Crystal record: AlGa3Ge2O10 (Cm)

This crystal was modelled from Ga2GeO5 (Cmcm) by replacing 25% of the Ga by Al in an ordered pattern.

How was it computed?
Structure relaxed by r2SCAN in the program VASP. Also run on that structure: the hybrid HSE06 (VASP). Relaxed separately: PBEsol (VASP).

Computing times, on virtual CPUs of a shared Intel Xeon server
Method | k-points | One run
r2SCAN (VASP) | 7×7×3 | 4.3 min on 6 CPUs
PBEsol (VASP) | 7×7×3 | 5.3 min on 2 CPUs
TM (VASP) | 7×7×3 | 3.5 min on 6 CPUs
HSE06 (VASP) | 4×4×2 | 23 min on 16 CPUs
HSE06+BSE (VASP) | 7×7×3 | 47 min on 16 CPUs
One run is the wall time to compute the 16-atom cell from scratch, at fixed geometry with those k-points, plus any analysis of its bands, orbitals and charges, which differs between methods. The time of a method with +BSE in its name includes its semilocal bands and screening, but not the run whose gap it borrows.

Where are the atoms?
Monoclinic, Cm (No. 8), with a = 9.681 Å, b = 3.641 Å, c = 9.570 Å, β = 90.6°
O 2a (0.254, 0, 0.240), 2a (0.745, 0, 0.752), 2a (0.053, 0, 0.617), 2a (0.943, 0, 0.385), 2a (0.955, 0, 0.119), 2a (0.057, 0, 0.889), 2a (0.309, 0, 0.589), 2a (0.687, 0, 0.407), 2a (0.687, 0, 0.083), 2a (0.309, 0, 0.920)
Al 2a (0.138, 0, 0.066)
Ga 2a (0.868, 0, 0.937), 2a (0.864, 0, 0.568), 2a (0.132, 0, 0.432)
Ge 2a (0.816, 0, 0.245), 2a (0.184, 0, 0.753)

What is known of its stability?
At 0 K, the machine-learned potential MACE-MPA-0+D3(BJ) finds no imaginary vibration in a supercell of 64 atoms. Its r2SCAN energy of mixing from Ga2GeO5 and Al2GeO5 in the Cmcm structure is +5 meV/atom.

What does the calculation predict?
Property | r2SCAN | HSE06 | PBEsol
Band gap (eV) | 3.74 | 4.88 | 2.97
Formation energy (eV/atom) | −2.158 | n/a | −2.038
Volume per atom (Å³) | 10.54 | n/a | 10.60
Harmonic-mean electron mass (m_e) | 0.306 | n/a | 0.285

In r2SCAN the gap is indirect; the valence edge is mainly O p; the conduction edge is mainly O s, Ga s and Ge s. Excitons were added by the Bethe-Salpeter equation (HSE06+BSE, in VASP), on PBEsol bands moved rigidly to the gap of HSE06. The equation's k-mesh and limited bands can put its refractive index 5% off, or 10% near the absorption edge. HSE06's gap is often 1 to 3 eV too narrow in a wide-gap crystal, and about 1 eV in a thin film, which puts the excitons too low by as much, and an index up to 15% too high. In HSE06+BSE, the mean refractive index at 589 nm is 1.94.